Relaxed structures: Sc2InF7

In Sc2InF7, a fraction x of the Sc atoms was replaced by Lu. Every composition used one cell of 10 atoms with 2 of these sites, and the atoms and the lattice relaxed.

Sc2InF7 (Cmmm), relaxed in r2SCAN+SOC:
{"group": "Cmmm", "cell": {"a": 6.534, "b": 10.77, "c": 4.063}, "sites": [["F", "2a", 0, 0, 0], ["F", "4j", 0, 0.1979, 0.5], ["F", "8p", 0.1891, 0.3528, 0], ["In", "2c", 0, 0.5, 0.5], ["Sc", "4i", 0, 0.191, 0]]}

LuScInF7 (Amm2), relaxed in PBEsol:
{"group": "Amm2", "cell": {"a": 4.165, "b": 6.711, "c": 10.869}, "sites": [["F", "2a", 0, 0, 0.0064], ["F", "2b", 0.5, 0, 0.2015], ["F", "2b", 0.5, 0, 0.7949], ["F", "4d", 0, 0.1814, 0.3537], ["F", "4d", 0, 0.1975, 0.6451], ["In", "2b", 0.5, 0, 0.4972], ["Lu", "2a", 0, 0, 0.8088], ["Sc", "2a", 0, 0, 0.1935]]}

LuScInF7 (Amm2), relaxed in r2SCAN+SOC:
{"group": "Amm2", "cell": {"a": 4.177, "b": 6.715, "c": 10.918}, "sites": [["F", "2a", 0, 0, 0.0061], ["F", "2b", 0.5, 0, 0.2012], ["F", "2b", 0.5, 0, 0.7964], ["F", "4d", 0, 0.1816, 0.3533], ["F", "4d", 0, 0.1972, 0.6454], ["In", "2b", 0.5, 0, 0.4968], ["Lu", "2a", 0, 0, 0.809], ["Sc", "2a", 0, 0, 0.193]]}
